Relaxed structures: VCoSi

One point defect at a time was put into strained VCoSi: V vacancy; Co vacancy; V-on-Co antisite. The perfect cell has 24 atoms. Its lattice was held, and the atoms relaxed.

A neutral V vacancy in VCoSi (I-4m2), under -1% of biaxial strain in the (001) plane (on the ordered crystal's own axes), 24-atom cell, spin-polarized, relaxed in PBEsol (VASP):
{"group": "I-4m2", "cell": {"a": 7.507, "c": 10.813}, "sites": [["Co", "8i", 0, 0.2478, 0.6246], ["Co", "8i", 0, 0.254, 0.1253], ["Si", "2a", 0, 0, 0], ["Si", "2b", 0, 0, 0.5], ["Si", "4f", 0, 0.5, 0.5046], ["Si", "8h", 0.2482, 0.2518, 0.75], ["V", "2d", 0, 0.5, 0.75], ["V", "4e", 0, 0, 0.2521], ["V", "8g", 0.2468, 0.2468, 0.5]]}

A neutral Co vacancy in VCoSi (I-4m2), under -1% of biaxial strain in the (001) plane (on the ordered crystal's own axes), 24-atom cell, spin-polarized, relaxed in PBEsol (VASP):
{"group": "I-4m2", "cell": {"a": 7.507, "c": 10.813}, "sites": [["Co", "2b", 0, 0, 0.5], ["Co", "4f", 0, 0.5, 0.5005], ["Co", "8h", 0.2495, 0.2505, 0.25], ["Si", "8i", 0, 0.2537, 0.8729], ["Si", "8i", 0, 0.2563, 0.3725], ["V", "8i", 0, 0.2286, 0.1143], ["V", "8i", 0, 0.2463, 0.6234]]}

A neutral V-on-Co antisite in VCoSi (I-4m2), under -1% of biaxial strain in the (001) plane (on the ordered crystal's own axes), 24-atom cell, spin-polarized, relaxed in PBEsol (VASP):
{"group": "I-4m2", "cell": {"a": 7.507, "c": 10.813}, "sites": [["Co", "2b", 0, 0, 0.5], ["Co", "4f", 0, 0.5, 0.5002], ["Co", "8h", 0.2498, 0.2502, 0.25], ["Si", "8i", 0, 0.2501, 0.3752], ["Si", "8i", 0, 0.258, 0.8702], ["V", "2a", 0, 0, 0], ["V", "8i", 0, 0.2487, 0.6244], ["V", "8i", 0, 0.2506, 0.1257]]}
